Relaxed structures: CdHg3SeTe3

In CdHg3SeTe3, one Te atom in 12 was replaced by Br, Sb or Bi. All runs used one cell of 32 atoms, in which the atoms and the lattice relaxed.

CdHg3SeTe3 (R3m), relaxed in HSE06 (VASP):
{"group": "R3m", "cell": {"a": 9.08, "c": 11.227}, "sites": [["Cd", "3a", 0, 0, 0.0276], ["Hg", "9b", 0.1691, 0.3382, 0.3236], ["Se", "3a", 0, 0, 0.262], ["Te", "9b", 0.1724, 0.3448, 0.5799]]}

Br substituting for Te in CdHg3SeTe3 (R3m), 1 in 12, relaxed in r2SCAN (our DFT code):
32
Lattice="0.0439 10.6233 3.7259 9.1772 -5.2984 3.7957 9.1781 5.3497 -3.7259" pbc="T T T"
Te 11.464 4.03 -2.74
Hg 4.549 0.08 0.042
Hg 13.72 0.128 0.038
Hg 6.757 3.634 -0.026
Hg 15.971 4.027 0.038
Hg 9.453 8.305 -0.026
Hg 11.427 11.994 0.042
Hg 11.547 3.982 0.102
Te 2.401 6.661 0.928
Br 6.876 6.679 0.882
Te 4.654 10.563 0.928
Te 11.459 -1.295 0.984
Te 16.051 -1.208 1.004
Se 4.498 2.657 0.951
Te 9.18 2.689 1.002
Se 13.786 2.689 0.966
Te 18.294 2.677 1.004
Te 11.483 6.678 1.002
Te 16.073 6.697 0.984
Se 9.17 10.749 0.951
Cd 4.605 2.614 3.629
Cd 13.882 2.634 3.632
Cd 9.26 10.678 3.629
Hg 11.422 -1.31 3.824
Hg 16.067 6.736 3.824
Hg 9.234 2.695 3.856
Hg 11.506 6.628 3.856
Hg 7.013 6.599 4.163
Te 4.6 5.28 4.642
Te 6.949 9.349 4.642
Se 9.264 5.3 4.718
Cd 9.26 5.303 7.401

Br substituting for Te in CdHg3SeTe3 (R3m), 1 in 12, relaxed in PBEsol (our DFT code):
32
Lattice="0.0282 10.5248 3.6737 9.109 -5.2591 3.7326 9.1006 5.2869 -3.6737" pbc="T T T"
Te 11.352 3.987 -2.704
Hg 6.734 3.673 -0.009
Hg 9.315 8.143 -0.009
Hg 4.514 0.069 0.066
Hg 13.611 0.089 0.053
Hg 2.246 3.942 0.057
Hg 11.454 3.928 0.121
Hg 15.857 3.98 0.053
Hg 6.838 11.895 0.057
Hg 11.326 11.868 0.066
Se 4.481 2.64 0.903
Se 13.682 2.642 0.92
Te 2.369 6.598 0.919
Br 6.814 6.607 0.862
Te 4.599 10.461 0.919
Se 9.083 10.612 0.903
Te 11.351 -1.288 0.965
Te 15.936 -1.217 0.962
Te 9.113 2.638 0.98
Te 18.151 2.619 0.962
Te 11.4 6.601 0.98
Te 15.92 6.626 0.965
Cd 4.559 2.595 3.553
Cd 13.745 2.606 3.563
Cd 9.161 10.566 3.553
Hg 9.15 2.652 3.811
Hg 11.407 6.562 3.811
Hg 6.934 6.538 4.09
Te 4.546 5.22 4.574
Se 9.178 5.242 4.601
Te 6.881 9.265 4.574
Cd 9.172 5.246 7.256

Br substituting for Te in CdHg3SeTe3 (R3m), 1 in 12, relaxed in HSE06 (our DFT code):
32
Lattice="0.0651 10.602 3.7208 9.1219 -5.2666 3.7827 9.149 5.3573 -3.7208" pbc="T T T"
Te 6.904 4.102 -2.732
Te 9.114 7.93 -2.732
Hg 11.271 4.132 -0.077
Hg 6.727 3.534 0.019
Hg 9.517 8.367 0.019
Hg 4.647 0.113 0.1
Hg 13.733 0.222 0.142
Hg 15.888 3.955 0.142
Hg 11.439 11.878 0.1
Se 4.424 2.684 0.917
Br 6.842 6.689 0.886
Se 9.102 10.786 0.917
Te 6.947 -1.242 0.994
Te 9.158 2.648 1.018
Se 13.63 2.77 0.957
Te 2.432 6.65 0.975
Te 11.5 6.704 1.018
Te 4.671 10.529 0.975
Te 13.763 10.564 0.994
Cd 4.65 2.59 3.557
Cd 13.825 2.658 3.596
Cd 9.296 10.637 3.557
Hg 11.156 -1.164 3.679
Hg 15.8 6.88 3.679
Hg 9.268 2.741 3.868
Hg 11.474 6.563 3.868
Hg 6.897 6.657 4.144
Te 6.915 1.331 4.639
Te 2.407 9.25 4.605
Te 11.519 9.305 4.639
Se 9.187 5.336 4.695
Cd 9.273 5.286 7.366

Sb substituting for Te in CdHg3SeTe3 (R3m), 1 in 12, relaxed in r2SCAN (our DFT code):
32
Lattice="-0.0091 10.5432 3.7421 9.1367 -5.2751 3.7296 9.1352 5.2637 -3.7421" pbc="T T T"
Te 6.894 3.939 -2.767
Te 11.389 3.963 -2.806
Te 9.162 7.867 -2.767
Hg 11.45 3.927 0.037
Hg 4.594 0.014 0.058
Hg 13.73 0.013 0.059
Hg 2.37 3.902 0.071
Hg 15.98 3.91 0.059
Hg 6.816 4.073 0.125
Hg 9.007 7.867 0.125
Hg 6.932 11.804 0.071
Hg 11.411 11.821 0.058
Se 4.596 2.608 0.899
Te 9.125 2.601 0.933
Se 13.698 2.629 0.864
Te 11.436 6.604 0.933
Sb 6.715 6.661 0.92
Se 9.165 10.523 0.899
Te 6.888 -1.342 0.959
Te 11.39 -1.297 0.952
Te 2.284 6.594 0.951
Te 15.944 6.591 0.952
Te 4.557 10.532 0.951
Te 13.732 10.512 0.959
Cd 13.643 2.661 3.522
Cd 4.556 2.653 3.561
Hg 6.935 6.534 3.626
Cd 9.107 10.535 3.561
Hg 9.11 2.68 3.77
Hg 11.36 6.577 3.77
Se 9.137 5.263 4.641
Cd 9.108 5.28 7.304

Sb substituting for Te in CdHg3SeTe3 (R3m), 1 in 12, relaxed in PBEsol (our DFT code):
32
Lattice="-0.0077 10.4428 3.707 9.0479 -5.2238 3.6949 9.0476 5.2147 -3.707" pbc="T T T"
Te 11.282 3.925 -2.78
Te 6.826 3.906 -2.739
Te 9.07 7.793 -2.739
Hg 11.337 3.893 0.033
Hg 4.548 0.027 0.054
Hg 13.597 0.026 0.055
Hg 2.335 3.872 0.061
Hg 15.816 3.869 0.055
Hg 6.741 4.007 0.115
Hg 8.94 7.817 0.115
Hg 6.854 11.699 0.061
Hg 11.291 11.706 0.054
Te 6.82 -1.325 0.948
Te 11.284 -1.288 0.938
Se 4.544 2.589 0.89
Te 9.037 2.576 0.927
Se 13.563 2.608 0.858
Te 2.27 6.535 0.942
Te 11.328 6.543 0.927
Te 15.797 6.529 0.938
Sb 6.671 6.587 0.913
Te 4.516 10.424 0.942
Se 9.07 10.427 0.89
Te 13.597 10.413 0.948
Cd 4.517 2.624 3.535
Cd 13.533 2.625 3.499
Cd 9.025 10.434 3.535
Hg 6.858 6.479 3.611
Hg 9.032 2.663 3.737
Hg 11.25 6.504 3.737
Se 9.044 5.217 4.599
Cd 9.025 5.228 7.243

Bi substituting for Te in CdHg3SeTe3 (R3m), 1 in 12, relaxed in r2SCAN (our DFT code):
32
Lattice="-0.0039 10.5613 3.7409 9.1606 -5.2889 3.7547 9.1483 5.2773 -3.7409" pbc="T T T"
Te 6.899 3.956 -2.766
Te 11.402 3.976 -2.803
Te 9.168 7.886 -2.766
Hg 11.476 3.934 0.036
Hg 4.603 -0.002 0.073
Hg 13.75 -0.013 0.064
Hg 2.375 3.886 0.073
Hg 16.031 3.937 0.064
Hg 6.829 4.052 0.138
Hg 9.049 7.899 0.138
Hg 6.967 11.839 0.073
Hg 11.447 11.853 0.073
Se 13.732 2.631 0.838
Se 4.596 2.593 0.908
Bi 6.653 6.718 0.944
Se 9.197 10.562 0.908
Te 6.909 -1.346 0.964
Te 11.404 -1.292 0.976
Te 9.155 2.608 0.952
Te 2.286 6.588 0.954
Te 11.463 6.606 0.952
Te 15.965 6.608 0.976
Te 13.765 10.529 0.964
Te 4.582 10.564 0.954
Cd 13.553 2.734 3.467
Cd 4.561 2.652 3.571
Cd 9.128 10.563 3.571
Hg 7.027 6.502 3.717
Hg 9.13 2.647 3.788
Hg 11.417 6.609 3.788
Se 9.212 5.24 4.674
Cd 9.133 5.286 7.337

Bi substituting for Te in CdHg3SeTe3 (R3m), 1 in 12, relaxed in PBEsol (our DFT code):
32
Lattice="-0.0026 10.4607 3.7077 9.0686 -5.2358 3.7167 9.0605 5.2282 -3.7077" pbc="T T T"
Te 11.296 3.937 -2.778
Te 6.831 3.921 -2.742
Te 9.077 7.813 -2.742
Hg 11.36 3.901 0.033
Hg 4.553 0.013 0.062
Hg 13.614 0.008 0.06
Hg 2.34 3.861 0.061
Hg 15.858 3.895 0.06
Hg 6.752 3.977 0.118
Hg 8.99 7.853 0.118
Hg 6.885 11.732 0.061
Hg 11.323 11.739 0.062
Se 13.593 2.612 0.832
Se 4.543 2.576 0.899
Te 9.065 2.582 0.944
Te 2.273 6.531 0.945
Te 11.355 6.547 0.944
Bi 6.626 6.634 0.935
Te 4.539 10.455 0.945
Se 9.099 10.466 0.899
Te 6.838 -1.324 0.953
Te 11.298 -1.285 0.959
Te 15.819 6.547 0.959
Te 13.623 10.429 0.953
Cd 13.459 2.689 3.45
Cd 4.523 2.623 3.544
Cd 9.048 10.461 3.544
Hg 6.93 6.458 3.708
Hg 9.051 2.64 3.755
Hg 11.297 6.531 3.755
Se 9.109 5.2 4.63
Cd 9.049 5.235 7.275

Bi substituting for Te in CdHg3SeTe3 (R3m), 1 in 12, relaxed in HSE06 (VASP):
32
Lattice="-0.0744 10.4838 3.7456 9.1909 -5.3064 3.7457 9.1164 5.1775 -3.7456" pbc="T T T"
Te 6.89 3.911 -2.753
Te 9.1 7.739 -2.753
Hg 4.619 -0.027 0.039
Hg 11.482 3.812 0.001
Hg 11.375 11.675 0.039
Hg 13.746 -0.152 0.057
Hg 2.354 3.784 0.121
Hg 16.047 3.833 0.057
Hg 6.942 11.73 0.121
Hg 6.856 4.124 0.153
Hg 8.898 7.662 0.153
Se 13.73 2.514 0.796
Se 4.606 2.559 0.888
Te 9.131 2.551 0.91
Te 11.398 6.478 0.91
Se 9.129 10.393 0.888
Te 6.921 -1.359 0.966
Te 11.39 -1.344 1.001
Te 15.901 6.469 1.001
Te 13.679 10.347 0.966
Bi 6.451 6.716 1.112
Cd 13.463 2.668 3.399
Cd 4.54 2.583 3.544
Cd 9.075 10.438 3.544
Hg 9.08 2.505 3.722
Hg 11.413 6.546 3.722
Hg 7.033 6.381 3.867
Se 9.226 5.114 4.643
Te 11.405 1.201 4.681
Te 13.705 5.184 4.681
Te 2.204 9.168 4.67
Cd 9.129 5.17 7.295
